Relaxed structures: YMn2Si2

The amount of Ga in YMn2Si2 was varied, by putting it in place of one Si atom in cells of 45, 25 and 10 atoms. In each cell the atoms and the lattice relaxed.

Ga substituting for Si in YMn2Si2 (I4/mmm), 5.56% Ga, spin-polarized, relaxed in PBEsol:
{"group": "I4mm", "cell": {"a": 11.544, "c": 10.271}, "sites": [["Ga", "2a", 0, 0, 0.3853], ["Mn", "4b", 0, 0.5, 0.25], ["Mn", "8d", 0, 0.1677, 0.7513], ["Mn", "8d", 0, 0.1687, 0.247], ["Mn", "16e", 0.1666, 0.3332, 0.2497], ["Si", "2a", 0, 0, 0.6262], ["Si", "8c", 0.1671, 0.1671, 0.8793], ["Si", "8c", 0.1673, 0.1673, 0.1195], ["Si", "8d", 0, 0.3332, 0.3793], ["Si", "8d", 0, 0.3333, 0.6206], ["Y", "2a", 0, 0, 0.9995], ["Y", "8c", 0.1673, 0.1673, 0.5011], ["Y", "8d", 0, 0.3337, 0.9996]]}

Ga substituting for Si in YMn2Si2 (I4/mmm), 10% Ga, spin-polarized, relaxed in PBEsol:
{"group": "I4", "cell": {"a": 8.613, "c": 10.293}, "sites": [["Ga", "2a", 0, 0, 0.2145], ["Mn", "4b", 0, 0.5, 0.3506], ["Mn", "8c", 0.1004, 0.2018, 0.8487], ["Mn", "8c", 0.1009, 0.2021, 0.3532], ["Si", "2a", 0, 0, 0.9733], ["Si", "8c", 0.1006, 0.6992, 0.7209], ["Si", "8c", 0.1006, 0.6988, 0.4805], ["Y", "2a", 0, 0, 0.6008], ["Y", "8c", 0.1004, 0.6989, 0.0993]]}

Ga substituting for Si in YMn2Si2 (I4/mmm), 25% Ga, spin-polarized, relaxed in PBEsol:
10
Lattice="-3.8642 3.8642 0 -3.8627 -3.8627 0 -1.9314 -1.9314 5.1964" pbc="T T T"
Y -3.863 -3.863 0.007
Y -3.863 0.001 0.02
Si -1.931 -1.931 1.232
Si -5.795 -1.931 1.288
Mn -5.762 -3.875 2.575
Mn -3.851 -1.963 2.575
Mn -7.739 -1.898 2.575
Mn -5.828 0.014 2.575
Si -3.863 -3.863 3.949
Ga -3.863 0.001 3.989
